Crystal record: CsRbGeI6 (F-43m)

This crystal was built from Cs2SnI6 (Fm-3m) by replacing 50% of the Cs by Rb in an ordered pattern, then replacing Sn by Ge.

Method
PBEsol: plane-wave DFT (GPAW), gave the structure
PET-OMat-S: machine-learned potential, relaxed for itself

Computing times, on virtual CPUs of a shared server
Method | k-points | One run
PBEsol (GPAW) | 4×4×4 | 2 min on 2 CPUs
rSCAN (VASP) | 4×4×4 | not given
HSE06 (VASP) | 2×2×2 | not given
PET-OMat-S | n/a | under 1 s on 1 CPU
One run is the wall time to compute the 9-atom cell from scratch, at fixed geometry with those k-points, plus any analysis of its bands, orbitals and charges, which differs between methods.

The formation energy's elemental references include the I2 molecule.

Structure
The crystal is cubic (F-43m). Its primitive cell in POSCAR format:
CsRbGeI6
1.0
0 5.624 5.624
5.624 0 5.624
5.624 5.624 0
Ge I Rb Cs
1 6 1 1
Direct
0 0 0
0.2463 0.7537 0.7537
0.7537 0.2463 0.7537
0.2463 0.7537 0.2463
0.7537 0.2463 0.2463
0.7537 0.7537 0.2463
0.2463 0.2463 0.7537
0.25 0.25 0.25
0.75 0.75 0.75

Ge has 6 I at 2.77 Å.

Stability
At 0 K, PBEsol finds no imaginary vibration at the zone centre, though PET-OMat-S finds a vibration that is very soft or unstable.

Properties
Property | Method and value
Formation energy (eV/atom) | PBEsol gives −1.005, PET-OMat-S gives −0.903
Volume per atom (Å³) | PBEsol gives 39.53, PET-OMat-S gives 44.66
Bulk modulus (GPa) | PET-OMat-S gives 11
Highest TO phonon at Γ (cm⁻¹) | PBEsol gives 163, PET-OMat-S gives 152

It has no band gap in PBEsol.